Relaxed structures: AgCu4

Films of AgCu4 were cut with (110) or (101) faces. Each has the bulk's composition, and bare surfaces. Indices refer to the conventional cell of the ordered crystal (P4/mmm). On the tetragonal axes of the simpler crystal in which Cu and Ag aren't told apart, (110) is of the type {110} and (101) is of the type {501}. The in-plane lattice was held at the bulk's, and all atoms relaxed.

AgCu4 (P4/mmm), relaxed in r2SCAN:
{"group": "P4/mmm", "cell": {"a": 2.703, "c": 17.309}, "sites": [["Ag", "2h", 0.5, 0.5, 0.1116], ["Cu", "1a", 0, 0, 0], ["Cu", "1d", 0.5, 0.5, 0.5], ["Cu", "2g", 0, 0, 0.2238], ["Cu", "2g", 0, 0, 0.4078], ["Cu", "2h", 0.5, 0.5, 0.3158]]}

AgCu4 (P4/mmm), relaxed in PBEsol:
{"group": "P4/mmm", "cell": {"a": 2.681, "c": 17.307}, "sites": [["Ag", "2h", 0.5, 0.5, 0.1109], ["Cu", "1a", 0, 0, 0], ["Cu", "1d", 0.5, 0.5, 0.5], ["Cu", "2g", 0, 0, 0.2221], ["Cu", "2g", 0, 0, 0.4073], ["Cu", "2h", 0.5, 0.5, 0.3147]]}

The (110) surface of AgCu4 (P4/mmm), 7.6 Å film, relaxed in r2SCAN:
40
Lattice="17.3086 0 0 0 3.8229 0 0 0 18.6874" pbc="T T F"
Ag 1.95 0 6.296
Ag 15.358 0 6.296
Cu 0 1.911 6.541
Cu 5.452 0 6.607
Cu 8.654 0 6.567
Cu 11.857 0 6.607
Cu 3.874 1.911 6.594
Cu 7.031 1.911 6.59
Cu 10.278 1.911 6.59
Cu 13.434 1.911 6.594
Cu 0 0 8.295
Ag 1.878 1.911 8.341
Ag 15.431 1.911 8.341
Cu 3.772 0 8.378
Cu 7.06 0 8.411
Cu 10.249 0 8.411
Cu 13.536 0 8.378
Cu 5.42 1.911 8.439
Cu 8.654 1.911 8.398
Cu 11.889 1.911 8.439
Cu 5.42 0 10.248
Cu 11.889 0 10.248
Ag 1.878 0 10.347
Cu 8.654 0 10.29
Ag 15.431 0 10.347
Cu 3.772 1.911 10.309
Cu 7.06 1.911 10.276
Cu 10.249 1.911 10.276
Cu 13.536 1.911 10.309
Cu 0 1.911 10.393
Cu 0 0 12.146
Cu 3.874 0 12.093
Cu 7.031 0 12.097
Cu 10.278 0 12.097
Cu 13.434 0 12.093
Cu 5.452 1.911 12.08
Cu 8.654 1.911 12.121
Cu 11.857 1.911 12.08
Ag 1.95 1.911 12.392
Ag 15.358 1.911 12.392

The (110) surface of AgCu4 (P4/mmm), 7.6 Å film, relaxed in PBEsol:
40
Lattice="17.3091 0 0 0 3.7911 0 0 0 18.6874" pbc="T T F"
Ag 1.925 0 6.323
Ag 15.384 0 6.323
Cu 0 1.896 6.542
Cu 5.417 0 6.636
Cu 8.655 0 6.61
Cu 11.892 0 6.636
Cu 3.827 1.896 6.61
Cu 7.015 1.896 6.629
Cu 10.294 1.896 6.629
Cu 13.482 1.896 6.61
Cu 0 0 8.306
Ag 1.854 1.896 8.349
Ag 15.456 1.896 8.349
Cu 3.727 0 8.386
Cu 7.036 0 8.424
Cu 10.273 0 8.424
Cu 13.582 0 8.386
Cu 5.382 1.896 8.445
Cu 8.655 1.896 8.412
Cu 11.927 1.896 8.445
Cu 5.382 0 10.243
Cu 11.927 0 10.243
Ag 1.854 0 10.339
Cu 8.655 0 10.276
Ag 15.456 0 10.339
Cu 3.727 1.896 10.301
Cu 7.036 1.896 10.264
Cu 10.273 1.896 10.264
Cu 13.582 1.896 10.301
Cu 0 1.896 10.381
Cu 0 0 12.145
Cu 3.827 0 12.078
Cu 7.015 0 12.059
Cu 10.294 0 12.059
Cu 13.482 0 12.078
Cu 5.417 1.896 12.051
Cu 8.655 1.896 12.078
Cu 11.892 1.896 12.051
Ag 1.925 1.896 12.364
Ag 15.384 1.896 12.364

The (101) surface of AgCu4 (P4/mmm), 10.6 Å film, relaxed in r2SCAN:
40
Lattice="17.5184 0 0 0 2.7032 0 0 0 23.1065" pbc="T T F"
Ag 2.091 1.352 6.468
Cu 9.849 0 6.737
Cu 5.502 1.352 7.012
Cu 13.232 0 7.066
Cu 17.515 0 7.542
Cu 7.975 1.352 7.657
Cu 11.443 1.352 8.03
Cu 3.751 0 8.065
Ag 15.258 1.352 8.187
Cu 6.271 0 8.883
Cu 9.561 0 9.128
Ag 1.638 1.352 9.244
Cu 13.094 0 9.476
Cu 16.89 0 9.961
Cu 4.49 1.352 10.027
Cu 7.818 1.352 10.284
Cu 11.174 1.352 10.488
Ag 14.891 1.352 11.118
Cu 2.792 0 11.203
Cu 6.053 0 11.44
Cu 9.412 0 11.667
Cu 12.674 0 11.904
Ag 0.574 1.352 11.989
Cu 4.291 1.352 12.618
Cu 7.648 1.352 12.823
Cu 16.094 0 13.145
Cu 10.975 1.352 13.08
Cu 2.371 0 13.631
Ag 13.827 1.352 13.862
Cu 5.905 0 13.978
Cu 9.194 0 14.224
Ag 0.208 1.352 14.92
Cu 11.714 0 15.042
Cu 4.022 1.352 15.077
Cu 7.49 1.352 15.45
Cu 15.469 0 15.565
Cu 2.233 0 16.041
Cu 9.964 1.352 16.094
Cu 5.617 0 16.37
Ag 13.375 1.352 16.639

The (101) surface of AgCu4 (P4/mmm), 10.6 Å film, relaxed in PBEsol:
40
Lattice="17.5155 0 0 0 2.6807 0 0 0 23.1065" pbc="T T F"
Ag 2.067 1.34 6.527
Cu 9.833 0 6.761
Cu 5.464 1.34 7.048
Cu 13.257 0 7.091
Cu 17.498 0 7.582
Cu 7.953 1.34 7.677
Cu 11.449 1.34 8.039
Cu 3.711 0 8.108
Ag 15.257 1.34 8.233
Cu 6.254 0 8.905
Cu 9.559 0 9.139
Ag 1.61 1.34 9.273
Cu 13.105 0 9.486
Cu 16.876 0 9.998
Cu 4.483 1.34 10.047
Cu 7.813 1.34 10.29
Cu 11.181 1.34 10.489
Ag 14.876 1.34 11.119
Cu 2.78 0 11.201
Cu 6.05 0 11.448
Cu 9.413 0 11.659
Cu 12.683 0 11.905
Ag 0.586 1.34 11.987
Cu 4.282 1.34 12.617
Cu 7.65 1.34 12.817
Cu 16.102 0 13.109
Cu 10.979 1.34 13.059
Cu 2.358 0 13.62
Ag 13.853 1.34 13.834
Cu 5.903 0 13.968
Cu 9.208 0 14.201
Ag 0.206 1.34 14.874
Cu 11.752 0 14.998
Cu 4.014 1.34 15.068
Cu 7.51 1.34 15.429
Cu 15.48 0 15.524
Cu 2.206 0 16.015
Cu 9.999 1.34 16.058
Cu 5.63 0 16.346
Ag 13.396 1.34 16.58
